Relaxed structures: PtSiCSn

In PtSiCSn at 12 GPa, every Si atom was replaced by V, Mo or Pb. Each began in the structure of PtSiCSn, and the atoms and the lattice relaxed at 12 GPa within its symmetry.

PtVCSn (P3m1), at 12 GPa, relaxed in PBE:
{"group": "P3m1", "cell": {"a": 3.194, "c": 14.21}, "sites": [["C", "1a", 0, 0, 0.241], ["C", "1c", "2/3", "1/3", 0.0206], ["Pt", "1b", "1/3", "2/3", 0.8117], ["Pt", "1c", "2/3", "1/3", 0.4834], ["Sn", "1c", "2/3", "1/3", 0.1736], ["Sn", "1c", "2/3", "1/3", 0.6697], ["V", "1a", 0, 0, 0.373], ["V", "1b", "1/3", "2/3", 0.979]]}

PtMoCSn (P3m1), at 12 GPa, relaxed in PBE:
{"group": "P3m1", "cell": {"a": 3.076, "c": 15.372}, "sites": [["C", "1a", 0, 0, 0.2438], ["C", "1c", "2/3", "1/3", 0.0298], ["Mo", "1a", 0, 0, 0.3685], ["Mo", "1b", "1/3", "2/3", 0.9684], ["Pt", "1b", "1/3", "2/3", 0.8052], ["Pt", "1c", "2/3", "1/3", 0.4966], ["Sn", "1c", "2/3", "1/3", 0.1718], ["Sn", "1c", "2/3", "1/3", 0.6679]]}

PtPbCSn (P3m1), at 12 GPa, relaxed in PBE:
{"group": "P3m1", "cell": {"a": 3.426, "c": 14.85}, "sites": [["C", "1a", 0, 0, 0.2302], ["C", "1c", "2/3", "1/3", 0.0369], ["Pb", "1a", 0, 0, 0.3797], ["Pb", "1b", "1/3", "2/3", 0.9659], ["Pt", "1b", "1/3", "2/3", 0.787], ["Pt", "1c", "2/3", "1/3", 0.5011], ["Sn", "1c", "2/3", "1/3", 0.1777], ["Sn", "1c", "2/3", "1/3", 0.6734]]}
